Relaxed structures from a DFT study of Si on O's site in ZrO2 (Pca21)

They can include metastable forms and reference structures, such as a clean host or a free molecule. Learned potentials proposed many of the starting structures, and made any amorphous part.

A periodic cell (O63SiZr32, charge -1, net moment 1 μB), relaxed in DD-RSH-CAM:
96
Lattice="10.5722 0 0 5.2861 -10.1442 0 5.2861 0 -10.1948" pbc="T T T"
Zr 16.03 -8.96 -10.192
Zr 13.343 -6.305 -10.157
Zr 18.631 -6.253 -10.182
Zr 15.99 -3.896 -10.176
O 19.908 -9.984 -9.012
O 9.276 -4.772 -8.955
O 6.796 -0.273 -8.982
O 14.72 -10.033 -8.93
O 11.991 -5.21 -8.886
O 17.241 -5.223 -8.926
O 14.631 -4.925 -8.896
O 12.036 -0.159 -8.927
O 16.546 -7.953 -8.382
O 13.898 -7.335 -8.396
O 8.502 -7.145 -8.361
O 11.306 -2.868 -8.407
O 5.986 -2.841 -8.386
O 8.662 -2.192 -8.351
O 13.953 -2.204 -8.418
Si 10.853 -8.217 -7.96
Zr 18.339 -8.921 -7.651
Zr 5.174 -1.077 -7.66
Zr 13.205 -9.105 -7.629
Zr 15.683 -6.264 -7.627
Zr 13.091 -3.85 -7.629
Zr 7.684 -3.827 -7.648
Zr 10.461 -1.217 -7.624
Zr 10.326 -5.884 -7.55
O 9.116 -10.012 -6.377
O 6.441 -5.237 -6.37
O 14.388 -4.928 -6.364
O 11.799 -0.145 -6.397
O 14.505 -10.024 -6.335
O 11.772 -5.157 -6.311
O 9.049 -4.809 -6.302
O 6.631 -0.362 -6.319
O 12.493 -2.821 -5.866
O 4.575 -2.224 -5.874
O 7.238 -7.938 -5.837
O 15.163 -7.291 -5.847
O 7.22 -2.913 -5.797
O 9.883 -2.215 -5.817
O 12.615 -8.016 -5.728
O 9.863 -7.095 -5.561
Zr 10.785 -8.897 -5.215
Zr 16.043 -8.969 -5.096
Zr 13.385 -6.279 -5.068
Zr 5.45 -3.862 -5.087
Zr 8.105 -1.217 -5.075
Zr 13.406 -1.19 -5.107
Zr 8.082 -6.262 -5.044
Zr 10.742 -3.852 -5.011
O 12.033 -0.164 -3.869
O 9.391 -9.95 -3.85
O 14.67 -9.991 -3.831
O 6.728 -5.23 -3.789
O 12.046 -5.227 -3.794
O 9.379 -4.876 -3.758
O 14.677 -4.915 -3.819
O 6.735 -0.159 -3.814
O 6.011 -7.953 -3.299
O 11.301 -7.923 -3.277
O 13.955 -7.283 -3.297
O 11.332 -2.852 -3.285
O 6.022 -2.846 -3.295
O 3.385 -2.213 -3.307
O 8.665 -2.241 -3.286
O 8.604 -7.246 -3.201
Zr 7.8 -8.984 -2.583
Zr 13.027 -8.943 -2.574
Zr 5.141 -1.155 -2.583
Zr 10.398 -1.207 -2.57
Zr 5.124 -6.27 -2.548
Zr 10.393 -6.284 -2.534
Zr 7.769 -3.9 -2.52
Zr 13.077 -3.887 -2.525
O 1.25 -0.243 -1.36
O 9.141 -9.977 -1.284
O 14.393 -10.02 -1.333
O 11.745 -5.239 -1.266
O 3.842 -4.922 -1.281
O 6.48 -0.167 -1.276
O 6.466 -5.256 -1.249
O 9.096 -4.924 -1.225
O 7.183 -7.959 -0.777
O 4.517 -7.306 -0.807
O 4.58 -2.225 -0.781
O 9.856 -2.22 -0.772
O 12.479 -7.935 -0.746
O 9.835 -7.29 -0.719
O 1.932 -2.901 -0.725
O 7.207 -2.875 -0.746
Zr 5.435 -9.002 -0.217
Zr 5.453 -3.87 -0.022
Zr 2.83 -1.225 -0.019
Zr 8.091 -1.191 0.001

A periodic cell (O63SiZr32, charge -2), relaxed in DD-RSH-CAM:
96
Lattice="10.5722 0 0 5.2861 -10.1442 0 5.2861 0 -10.1948" pbc="T T T"
Zr 16.05 -8.95 -10.176
Zr 13.342 -6.302 -10.164
Zr 18.618 -6.23 -10.18
Zr 15.981 -3.873 -10.176
O 14.613 -0.001 -9.101
O 9.291 -4.75 -8.963
O 6.815 -0.222 -8.98
O 14.727 -10.011 -8.936
O 11.99 -5.216 -8.901
O 17.228 -5.172 -8.946
O 14.636 -4.929 -8.911
O 12.057 -0.142 -8.924
O 16.569 -7.933 -8.395
O 13.914 -7.31 -8.387
O 8.417 -7.007 -8.351
O 11.308 -2.853 -8.417
O 6.006 -2.811 -8.404
O 13.948 -2.261 -8.431
O 8.665 -2.175 -8.355
Si 10.757 -8.305 -7.891
Zr 18.465 -8.88 -7.656
Zr 7.705 -3.822 -7.661
Zr 5.166 -1.066 -7.659
Zr 13.18 -9.033 -7.602
Zr 15.705 -6.261 -7.645
Zr 10.332 -5.939 -7.571
Zr 13.087 -3.866 -7.641
Zr 10.476 -1.181 -7.642
O 9.106 -10.072 -6.355
O 14.518 -10.012 -6.352
O 6.462 -5.238 -6.382
O 14.406 -4.927 -6.371
O 11.816 -0.153 -6.394
O 11.784 -5.192 -6.318
O 9.078 -4.815 -6.318
O 6.637 -0.365 -6.31
O 15.187 -7.287 -5.854
O 12.496 -2.846 -5.864
O 4.576 -2.243 -5.862
O 7.284 -7.942 -5.837
O 7.233 -2.919 -5.805
O 9.893 -2.212 -5.828
O 12.658 -8.042 -5.642
O 9.897 -7.08 -5.509
Zr 10.796 -8.905 -5.195
Zr 16.064 -8.974 -5.121
Zr 13.402 -6.268 -5.065
Zr 5.457 -3.87 -5.097
Zr 8.119 -1.208 -5.097
Zr 13.392 -1.208 -5.101
Zr 8.1 -6.253 -5.049
Zr 10.744 -3.865 -5.041
O 14.679 -9.982 -3.852
O 12.033 -0.161 -3.861
O 9.391 -9.952 -3.848
O 6.736 -5.232 -3.798
O 12.047 -5.23 -3.798
O 9.379 -4.866 -3.762
O 14.683 -4.919 -3.826
O 6.736 -0.165 -3.811
O 6.009 -7.948 -3.308
O 13.953 -7.267 -3.272
O 6.014 -2.85 -3.296
O 11.327 -2.847 -3.307
O 3.382 -2.214 -3.295
O 8.657 -2.232 -3.299
O 11.291 -7.933 -3.247
O 8.596 -7.242 -3.19
Zr 7.786 -8.978 -2.569
Zr 13.029 -8.94 -2.583
Zr 5.135 -1.154 -2.584
Zr 10.395 -1.195 -2.579
Zr 5.123 -6.277 -2.538
Zr 10.386 -6.28 -2.536
Zr 7.767 -3.895 -2.531
Zr 13.063 -3.881 -2.524
O 14.385 -10.012 -1.361
O 9.134 -9.977 -1.289
O 6.459 -5.263 -1.257
O 11.728 -5.22 -1.275
O 3.835 -4.908 -1.29
O 1.236 -0.243 -1.349
O 6.478 -0.168 -1.275
O 9.082 -4.934 -1.237
O 7.178 -7.961 -0.767
O 4.523 -7.292 -0.773
O 7.201 -2.901 -0.762
O 4.585 -2.214 -0.776
O 9.839 -2.233 -0.812
O 12.495 -7.93 -0.743
O 9.839 -7.286 -0.715
O 1.932 -2.885 -0.735
Zr 5.409 -9.011 -0.169
Zr 5.448 -3.87 -0.023
Zr 2.829 -1.202 -0.009
Zr 8.064 -1.196 -0.02

A periodic cell (O63SiZr32, charge +3, atomic moments summing to 0.6 μB), relaxed in r2SCAN:
96
Lattice="10.5722 0 0 5.2861 -10.1442 0 5.2861 0 -10.1948" pbc="T T T"
O 14.637 -4.99 -8.957
O 14.626 -9.942 -8.896
O 19.93 -9.888 -8.925
O 12.129 -5.413 -8.925
O 17.284 -5.25 -8.935
O 9.307 -4.844 -8.935
O 11.978 -0.223 -8.927
O 6.675 -0.128 -8.928
O 8.552 -7.301 -8.386
O 5.976 -2.876 -8.38
O 8.627 -2.145 -8.356
O 13.936 -2.131 -8.408
O 16.447 -7.972 -8.344
O 11.298 -2.994 -8.341
O 11.481 -7.751 -8.122
Si 12.715 -6.588 -7.846
Zr 7.726 -3.838 -7.662
Zr 5.118 -1.152 -7.676
Zr 10.442 -1.238 -7.658
Zr 13.123 -9.196 -7.554
Zr 18.289 -9.026 -7.634
Zr 10.042 -6.24 -7.589
Zr 15.746 -6.21 -7.6
Zr 13.163 -3.763 -7.645
O 11.91 -5.56 -6.559
O 9.166 -9.955 -6.386
O 6.523 -5.261 -6.369
O 9.117 -4.875 -6.354
O 6.554 -0.244 -6.394
O 11.82 -0.243 -6.369
O 14.505 -10.039 -6.339
O 14.508 -4.811 -6.35
O 4.573 -2.175 -5.861
O 7.235 -7.99 -5.815
O 9.812 -7.261 -5.765
O 15.229 -7.268 -5.796
O 12.525 -2.967 -5.84
O 7.225 -2.896 -5.807
O 9.883 -2.233 -5.822
O 12.593 -8.108 -5.688
Zr 10.754 -8.966 -5.098
Zr 16.056 -8.992 -5.073
Zr 13.482 -6.32 -5.094
Zr 5.446 -3.866 -5.09
Zr 10.739 -3.899 -5.1
Zr 13.402 -1.195 -5.099
Zr 8.033 -6.279 -5.028
Zr 8.115 -1.231 -5.048
O 12.013 -5.271 -3.919
O 9.353 -4.886 -3.857
O 9.346 -9.951 -3.831
O 14.653 -9.971 -3.813
O 6.695 -5.243 -3.807
O 14.654 -4.908 -3.819
O 6.697 -0.212 -3.832
O 12.012 -0.204 -3.821
O 6.019 -7.96 -3.269
O 11.277 -7.972 -3.281
O 6.003 -2.865 -3.263
O 11.285 -2.905 -3.316
O 3.374 -2.2 -3.293
O 13.953 -7.268 -3.228
O 8.617 -7.207 -3.177
O 8.657 -2.175 -3.244
Zr 7.781 -8.979 -2.557
Zr 13.051 -8.97 -2.578
Zr 10.47 -6.237 -2.627
Zr 7.764 -3.856 -2.574
Zr 13.076 -3.904 -2.598
Zr 5.134 -1.164 -2.565
Zr 10.448 -1.198 -2.561
Zr 5.137 -6.259 -2.542
O 9.243 -4.797 -1.355
O 9.166 -9.962 -1.264
O 14.482 -9.917 -1.292
O 11.829 -5.27 -1.321
O 6.53 -5.228 -1.284
O 3.882 -4.869 -1.288
O 1.242 -0.193 -1.283
O 6.534 -0.197 -1.284
O 9.898 -7.255 -0.756
O 1.941 -2.883 -0.752
O 7.207 -7.973 -0.725
O 12.511 -7.969 -0.724
O 4.607 -7.224 -0.654
O 7.236 -2.888 -0.696
O 4.584 -2.183 -0.705
O 9.886 -2.154 -0.709
Zr 8.164 -6.242 -0.291
Zr 5.434 -8.98 -0.077
Zr 13.349 -6.238 -0.064
Zr 8.11 -1.152 -0.062
Zr 10.741 -8.962 -0.015
Zr 5.437 -3.853 -0.033
Zr 10.755 -3.89 -0.034
Zr 2.799 -1.184 -0.024
